Relaxed structures: Ca2TiZrO6

Hydrostatic pressure was applied to Ca2TiZrO6. The atoms and the lattice relaxed at each pressure.

Ca2TiZrO6 (P4/mmm), at 2 GPa, relaxed in r2SCAN (VASP):
{"group": "P4/mmm", "cell": {"a": 5.605, "c": 4.0}, "sites": [["Ca", "2e", 0, 0.5, 0.5], ["O", "1b", 0, 0, 0.5], ["O", "1d", 0.5, 0.5, 0.5], ["O", "4j", 0.258, 0.258, 0], ["Ti", "1c", 0.5, 0.5, 0], ["Zr", "1a", 0, 0, 0]]}

Ca2TiZrO6 (P4/mmm), at 2 GPa, relaxed in PBEsol (VASP):
{"group": "P4/mmm", "cell": {"a": 5.585, "c": 3.986}, "sites": [["Ca", "2e", 0, 0.5, 0.5], ["O", "1b", 0, 0, 0.5], ["O", "1d", 0.5, 0.5, 0.5], ["O", "4j", 0.258, 0.258, 0], ["Ti", "1c", 0.5, 0.5, 0], ["Zr", "1a", 0, 0, 0]]}

Ca2TiZrO6 (P4/mmm), at 4 GPa, relaxed in r2SCAN (VASP):
{"group": "P4/mmm", "cell": {"a": 5.586, "c": 3.985}, "sites": [["Ca", "2e", 0, 0.5, 0.5], ["O", "1b", 0, 0, 0.5], ["O", "1d", 0.5, 0.5, 0.5], ["O", "4j", 0.258, 0.258, 0], ["Ti", "1c", 0.5, 0.5, 0], ["Zr", "1a", 0, 0, 0]]}

Ca2TiZrO6 (P4/mmm), at 4 GPa, relaxed in PBEsol (VASP):
{"group": "P4/mmm", "cell": {"a": 5.566, "c": 3.971}, "sites": [["Ca", "2e", 0, 0.5, 0.5], ["O", "1b", 0, 0, 0.5], ["O", "1d", 0.5, 0.5, 0.5], ["O", "4j", 0.2581, 0.2581, 0], ["Ti", "1c", 0.5, 0.5, 0], ["Zr", "1a", 0, 0, 0]]}

Ca2TiZrO6 (P4/mmm), at 8 GPa, relaxed in r2SCAN (VASP):
{"group": "P4/mmm", "cell": {"a": 5.55, "c": 3.959}, "sites": [["Ca", "2e", 0, 0.5, 0.5], ["O", "1b", 0, 0, 0.5], ["O", "1d", 0.5, 0.5, 0.5], ["O", "4j", 0.2581, 0.2581, 0], ["Ti", "1c", 0.5, 0.5, 0], ["Zr", "1a", 0, 0, 0]]}

Ca2TiZrO6 (P4/mmm), at 8 GPa, relaxed in PBEsol (VASP):
{"group": "P4/mmm", "cell": {"a": 5.53, "c": 3.945}, "sites": [["Ca", "2e", 0, 0.5, 0.5], ["O", "1b", 0, 0, 0.5], ["O", "1d", 0.5, 0.5, 0.5], ["O", "4j", 0.2581, 0.2581, 0], ["Ti", "1c", 0.5, 0.5, 0], ["Zr", "1a", 0, 0, 0]]}
